Tetragonal Co4AgIr from first principles

Co4AgIr was derived from Co2Ag (C2/m; itself made from Co by substitution) by making a 1 + 1 superlattice of Ag and Cu (001) planes, then replacing Cu by Ir.

Method
VASP relaxed the cell in r2SCAN, with PBE PAW potentials (Co, Ag, Ir), a 500 eV cutoff, Gaussian smearing of 0.1 eV. That geometry also served for PBEsol+SOC (VASP). A copy was also relaxed with PBEsol (VASP).

Computing times, on virtual CPUs of a shared Intel Xeon server
Method | k-points | One run
r2SCAN (VASP) | 15×15×4 | not given
r2SCAN (GPAW) | 15×15×4 | 5.7 min on 8 CPUs
PBEsol (VASP) | 15×15×4 | not given
PBEsol+SOC (VASP) | 15×15×4 | not given
SCAN (VASP) | 15×15×4 | not given
mBEEF (VASP) | 15×15×4 | not given
PBEsol+DMFT (w2dynamics) | 18×18×4 | not given
One run is the wall time to compute the 6-atom cell from scratch, at fixed geometry with those k-points, plus any analysis of its bands, orbitals and charges, which differs between methods. DMFT's k-points and times are for primitive cells, which can have fewer atoms, and one run covers its bands and all the iterations of its loop.

r2SCAN tends to overstate a metal's moments. The density of states is a broadened average over interpolated bands, and can be 20% or more from the value at the Fermi level itself. Bulk Co4AgIr was computed with parallel spins. At its relaxed geometry under PBEsol, the lower of two antiparallel starts ends within 15 meV per magnetic atom, so the true order is left open. That test may not hold for r2SCAN, which finds much larger moments.

Structure
The crystal is tetragonal (P4/mmm). Its primitive cell in POSCAR format:
Co4AgIr
1.0
2.6373 0 0
0 2.6373 0
0 0 10.9658
Co Ir Ag
4 1 1
Direct
0 0.5 0.1673
0.5 0 0.6874
0.5 0 0.3126
0 0.5 0.8327
0.5 0 0
0 0.5 0.5

Properties
Method | Formation energy (eV/atom) | Spin moment per atom (μB) | Volume per atom (Å³) | Density of states at E_F (states/eV per atom)
r2SCAN | 0.171 | 1.37 | 12.71 | 0.85
PBEsol | 0.192 | 1.02 | 12.10 | 1.25
PBEsol+SOC | n/a | 1.09 | n/a | 1.27

It has no band gap in r2SCAN, and the states at the Fermi level are mainly Co d. Dynamical mean-field theory (PBEsol+DMFT in w2dynamics; U = 7.3 eV and J = 0.88 eV on Co d) describes the paramagnet at 600 K. Such results depend on U and J. The paramagnet is a metal whose quasiparticles are damped, so its mass enhancement is rough. It has a mass enhancement of 3.5 and unscreened d moments of up to 1.3 μB.

Stability
At 0 K, the machine-learned potential PET-OMat-S finds no imaginary vibration at the zone centre. In r2SCAN it is unstable against its elements.